Trigonal Pb3Mg2S5 from first principles

This crystal was built from Pb3Cd2S5 (R-3m; itself made from PbS by substitution) by replacing Cd by Mg.

Method
Our DFT code relaxed the cell in r2SCAN, with our DFT code's soft PAW datasets, plane waves to 500 eV, Gaussian smearing of 0.1 eV. That geometry also served for the hybrid HSE06 (our DFT code). A copy was also relaxed with PBEsol (our DFT code).

Computing times, on virtual CPUs of a shared AMD EPYC server
Method | k-points | One run
r2SCAN (our DFT code) | 9×9×9 | 2 min on 1 CPU
r2SCAN (VASP) | 9×9×9 | not given
PBEsol (our DFT code) | 9×9×9 | 80 s on 1 CPU
rMS-RPBEl (VASP) | 9×9×9 | not given
rSCAN (VASP) | 9×9×9 | not given
HSE06 (our DFT code) | 9×9×9 | 44 s on 16 CPUs
One run is the wall time to compute the 10-atom cell from scratch, at fixed geometry with those k-points, plus any analysis of its bands, orbitals and charges, which differs between methods.

Spin-orbit coupling is left out of the properties listed below, though the crystal holds Pb. The formation energy's elemental references include the S8 molecule.

Properties
Property | r2SCAN | HSE06 | PBEsol
Band gap (eV) | 0.80 | 1.00 | 0.40
Formation energy (eV/atom) | −1.027 | n/a | −0.881
Volume per atom (Å³) | 22.97 | n/a | 22.37
Harmonic-mean electron mass (m_e) | 0.339 | 0.324 | 0.296
Harmonic-mean hole mass (m_e) | 0.29 | 0.27 | 0.26

In r2SCAN the gap is indirect; the valence edge is mainly S p and Pb s.

Stability
At 0 K, PBEsol finds no imaginary vibration at the zone centre.

Structure
The crystal is trigonal (R-3m). Its primitive cell in fractional coordinates:
a, b, c = 3.982, 3.982, 16.884 Å; α, β, γ = 96.77°, 96.77°, 60°
S 0.2959 0.2959 0.8877
S 0.9072 0.9072 0.7216
S 0.5 0.5 0.5
S 0.0928 0.0928 0.2784
S 0.7041 0.7041 0.1123
Mg 0.6015 0.6015 0.8046
Mg 0.3985 0.3985 0.1954
Pb 0 0 0
Pb 0.203 0.203 0.6091
Pb 0.797 0.797 0.3909

Mg has 6 S at 2.69 Å; Pb has 6 S at 2.94 to 2.97 Å.